CuCo3Cr4O12 (R3)

The starting structure is that of AgCu3V4O12 (Im-3), with V replaced by Cr, Cu replaced by Co, and Ag replaced by Cu.

VASP relaxed the atoms and the lattice in PBE+U, with PBE PAW potentials (O, Cr_pv, Co, Cu), a 520 eV cutoff, Gaussian smearing of 0.05 eV, U = 3.7 eV on Cr d, U = 3.32 eV on Co d and 5×5×5 k-points along the computed cell's own vectors. r2SCAN was run once at that geometry, with no U, from the same starting spins. Its potential for Cr has the 3p shell in the core. The spins are collinear and spin–orbit coupling is left out, so no moment has an orbital part. An atom's moment is the part within a sphere round it, so the atoms' moments needn't add up to the cell's. In a test, such moments on V to Ni lay typically 0.2 to 0.4 μB from measured ordered moments. In a test, a search of spin orders like the one below ended with antiparallel spins for three in four known antiferromagnets, and with parallel ones for seven in eight ferromagnets.

Computing times, on virtual CPUs of a shared server
Method | k-points | Work | Runs | Total CPU time
PBE+U (VASP) | 5×5×5 | 1 cell of 20 atoms, relaxed | 30 | 63 h
r2SCAN (VASP) | 5×5×5 | 1 cell of 20 atoms, fixed geometry | 1 | 4 h
A total includes any relaxation, mostly from another method's geometry, and further runs for band edges, spin states, other properties or references, whose cells and meshes can differ.

In a metal, r2SCAN tends to overstate moments. The PBE+U formation energy is against the pure elements, each relaxed by the same method but with no U on Cr or Co. It includes the fitted corrections of Wang et al. (2021) that the Materials Project uses: −0.687 eV for each O, −1.999 eV for each Cr and −1.638 eV for each Co. In a test on known compounds, such values lay typically 0.05 eV per atom from measured enthalpies, and over 0.18 in one case of ten. It doesn't show whether the crystal is stable against other compounds.

The crystal is trigonal (R3). Its 20-atom cell in extended XYZ format, in Å:
20
Lattice="-3.7553 3.7553 3.7553 3.6989 -3.6989 3.6425 3.6989 3.6425 -3.6989" pbc="T T T"
O 2.478 1.359 -0.017
O 1.433 2.477 3.674
O -1.356 2.473 3.703
O 5.171 1.237 -0.046
O -0.017 2.221 1.294
O 3.689 1.293 2.417
O 3.718 -1.496 2.421
O -0.045 4.914 1.416
O 1.216 -0.025 2.204
O 2.277 3.681 1.215
O 2.399 3.653 -1.478
O 1.219 0.003 4.992
Cr 1.881 1.825 1.844
Cr 1.792 1.812 5.524
Cr 5.455 1.88 1.881
Cr -1.888 1.9 5.511
Co 0.003 3.745 3.64
Co 0.053 3.633 0.046
Co 3.647 3.583 -0.065
Cu 6.979 0.356 0.357

Spin moments in μB, in the same order of atoms:
PBE+U: −0.07 −0.13 −0.08 −0.19 −0.20 −0.08 −0.13 −0.07 −0.13 −0.07 −0.19 −0.08 2.85 2.85 2.82 2.84 2.09 2.09 2.09 −0.52
r2SCAN: −0.01 −0.06 −0.02 −0.14 −0.18 −0.13 −0.11 −0.05 −0.13 −0.10 −0.19 −0.15 2.63 2.63 2.60 2.63 2.00 0.98 1.00 −0.50

Property | Method and value
Net spin moment of the 20-atom cell | PBE+U gives 16.00 μB, r2SCAN gives 12.95 μB
Formation energy | PBE+U gives −1.661 eV/atom
Volume | PBE+U gives 10.12 Å³ per atom

In PBE+U the state given has antiparallel spins that don't cancel, and no gap or one of under 0.1 eV. Its spins started with sizes of 4 μB on Cr, 0.6 μB on Co and 1 μB on Cu. The crystal was first relaxed from a start with parallel spins, and two other patterns of signs were then tried at that geometry. The first state was taken further. The nearest other had antiparallel spins that cancel, and lay 404 meV per atom of Cr above it. An order that wasn't tried may lie lower. While the symmetry was kept, the lowest of these states had partly filled d levels and no gap. So it was relaxed again with no symmetry, which lets the d orbitals fill otherwise. That lowered it by 90 meV per atom, and gave the structure and values here. The orders weren't compared again. Any distortions of under 0.02 Å were then averaged out. The crystal started in the space group Im-3 and ended in R3. That change may belong to this one state at 0 K, and need not be seen in a sample. r2SCAN reached another spin state than PBE+U did.